Computed properties of Ba3GeAlSn2 (Imm2)

Ba3GeAlSn2 was built from Ba3GaAlSn2 (Imm2) by replacing Ga by Ge.

Method
r2SCAN: meta-GGA DFT, gave the structure
HSE06: hybrid DFT, relaxed for itself
PBEsol: plane-wave DFT, relaxed for itself
PET-MAD-S 1.6: machine-learned potential, relaxed for itself

Computing times, on virtual CPUs of a shared AMD EPYC server
Method | k-points | One run
r2SCAN | 8×8×8 | 3.3 min on 1 CPU
PBEsol | 8×8×8 | 1.9 min on 1 CPU
r2SCAN+D3(BJ)-ATM+SOC | 8×8×8 | 2.8 min on 2 CPUs
HSE06 | 7×7×7 | 2 min on 8 CPUs
HISS+SOC | 7×7×7 | 6.7 min on 16 CPUs
PET-MAD-S 1.6 | n/a | under 1 s on 1 CPU
One run is the wall time to compute the 7-atom cell from scratch, at fixed geometry with those k-points, plus any analysis of its bands, orbitals and charges, which differs between methods.

HSE06 tends to make a metal's bands too wide and its moments too large, so a GGA is often nearer to measurement. The density of states is a broadened average over interpolated bands, and can be 20% or more from the value at the Fermi level itself.

Structure
The crystal is orthorhombic (Imm2). Its primitive cell in JSON:
{"lattice_angstrom": [[-4.5806, 0.0, 0.0], [0.0, 5.232, 0.0], [2.2903, -2.616, -10.2464]], "species": ["Al", "Ge", "Sn", "Sn", "Ba", "Ba", "Ba"], "fractional": [[0.757, 0.257, 0.514], [0.8793, 0.3793, 0.7586], [0.4565, 0.4565, 0.913], [0.1843, 0.1843, 0.3685], [0.9974, 0.9974, 0.9947], [0.6359, 0.6359, 0.2718], [0.3233, 0.8233, 0.6466]]}

Properties
Property | r2SCAN | HSE06 | PBEsol | PET-MAD-S 1.6
Formation energy (eV/atom) | −0.690 | −0.635 | −0.621 | −0.710
Volume per atom (Å³) | 35.08 | 34.99 | 33.54 | 35.02
Bulk modulus (GPa) | 34 | 33 | 35 | 34
Density of states at E_F (states/eV per atom) | 0.46 | 0.44 | 0.51 | n/a
Shear modulus (GPa) | 22 | 22 | 21 | 21
Debye temperature from elasticity (K) | 209 | 210 | 202 | 207
Highest phonon at Γ (cm⁻¹) | n/a | 327 | 323 | 324

It has no band gap in r2SCAN. It has none in HSE06 or HISS+SOC either.

Stability
At 0 K, PBEsol finds no imaginary vibration at the zone centre.